In2SbBr (P-6m2)

In2SbBr was modelled from In2AsBr (P-6m2; itself made from GaSe by substitution) by replacing As by Sb.

Method
The geometry is from rev-vdW-DF2 (VASP, 450 eV cutoff) under symmetry constraints.

Computing times, on virtual CPUs of a shared server
Method | k-points | One run
rev-vdW-DF2 (VASP) | 10×10×2 | 2.3 min on 4 CPUs
One run is the wall time to compute the 8-atom cell from scratch, at fixed geometry with those k-points, plus any analysis of its bands, orbitals and charges, which differs between methods.

The cell's proportions changed by 28% as it relaxed. A machine-learned potential finds that this structure, once disturbed, distorts and gains at least 78 meV per atom. The density of states is a broadened average over interpolated bands, and can be 20% or more from the value at the Fermi level itself. The formation energy's elemental references include the Br2 molecule.

Structure
The crystal is hexagonal (P-6m2). Its primitive cell in JSON:
{"lattice_angstrom": [[3.8665, 0.0, 0.0], [-1.9332, 3.3484, 0.0], [0.0, 0.0, 21.0943]], "species": ["Sb", "Sb", "Br", "Br", "In", "In", "In", "In"], "fractional": [[0.0, 0.0, 0.3434], [0.0, 0.0, 0.6566], [0.3333, 0.6667, 0.8119], [0.3333, 0.6667, 0.1881], [0.0, 0.0, 0.9021], [0.3333, 0.6667, 0.4335], [0.3333, 0.6667, 0.5665], [0.0, 0.0, 0.0979]]}

Properties
Formation energy (eV/atom): rev-vdW-DF2 gives −0.228
Volume per atom (Å³): rev-vdW-DF2 gives 34.14
Density of states at E_F (states/eV per atom): rev-vdW-DF2 gives 0.30

It has no band gap in rev-vdW-DF2, and the states at the Fermi level are mainly Sb p and In p.